Relaxed structures: TiIr3

In TiIr3, one Ti atom in 8 was replaced by Y or Rh. All runs used one cell of 32 atoms, in which the atoms and the lattice relaxed.

TiIr3 (Pm-3m), relaxed in r2SCAN (VASP):
{"group": "Pm-3m", "cell": {"a": 3.858}, "sites": [["Ir", "3c", 0, 0.5, 0.5], ["Ti", "1a", 0, 0, 0]]}

Y substituting for Ti in TiIr3 (Pm-3m), 1 in 8, relaxed in r2SCAN (VASP):
{"group": "Pm-3m", "cell": {"a": 7.761}, "sites": [["Ir", "12i", 0, 0.2573, 0.2573], ["Ir", "12j", 0.2509, 0.2509, 0.5], ["Ti", "1b", 0.5, 0.5, 0.5], ["Ti", "3c", 0, 0.5, 0.5], ["Ti", "3d", 0, 0, 0.5], ["Y", "1a", 0, 0, 0]]}

Y substituting for Ti in TiIr3 (Pm-3m), 1 in 8, relaxed in PBEsol (VASP):
{"group": "Pm-3m", "cell": {"a": 7.713}, "sites": [["Ir", "12i", 0, 0.2569, 0.2569], ["Ir", "12j", 0.2509, 0.2509, 0.5], ["Ti", "1b", 0.5, 0.5, 0.5], ["Ti", "3c", 0, 0.5, 0.5], ["Ti", "3d", 0, 0, 0.5], ["Y", "1a", 0, 0, 0]]}

Y substituting for Ti in TiIr3 (Pm-3m), 1 in 8, relaxed in MS-B86bl (VASP):
{"group": "Pm-3m", "cell": {"a": 7.717}, "sites": [["Ir", "12i", 0, 0.2571, 0.2571], ["Ir", "12j", 0.2509, 0.2509, 0.5], ["Ti", "1b", 0.5, 0.5, 0.5], ["Ti", "3c", 0, 0.5, 0.5], ["Ti", "3d", 0, 0, 0.5], ["Y", "1a", 0, 0, 0]]}

Rh substituting for Ti in TiIr3 (Pm-3m), 1 in 8, relaxed in r2SCAN (VASP):
{"group": "Pm-3m", "cell": {"a": 7.714}, "sites": [["Ir", "12i", 0, 0.2478, 0.2478], ["Ir", "12j", 0.2504, 0.2504, 0.5], ["Rh", "1a", 0, 0, 0], ["Ti", "1b", 0.5, 0.5, 0.5], ["Ti", "3c", 0, 0.5, 0.5], ["Ti", "3d", 0, 0, 0.5]]}

Rh substituting for Ti in TiIr3 (Pm-3m), 1 in 8, relaxed in PBEsol (VASP):
{"group": "Pm-3m", "cell": {"a": 7.669}, "sites": [["Ir", "12i", 0, 0.2481, 0.2481], ["Ir", "12j", 0.2503, 0.2503, 0.5], ["Rh", "1a", 0, 0, 0], ["Ti", "1b", 0.5, 0.5, 0.5], ["Ti", "3c", 0, 0.5, 0.5], ["Ti", "3d", 0, 0, 0.5]]}

Rh substituting for Ti in TiIr3 (Pm-3m), 1 in 8, relaxed in MS-B86bl (VASP):
{"group": "Pm-3m", "cell": {"a": 7.67}, "sites": [["Ir", "12i", 0, 0.2476, 0.2476], ["Ir", "12j", 0.2502, 0.2502, 0.5], ["Rh", "1a", 0, 0, 0], ["Ti", "1b", 0.5, 0.5, 0.5], ["Ti", "3c", 0, 0.5, 0.5], ["Ti", "3d", 0, 0, 0.5]]}
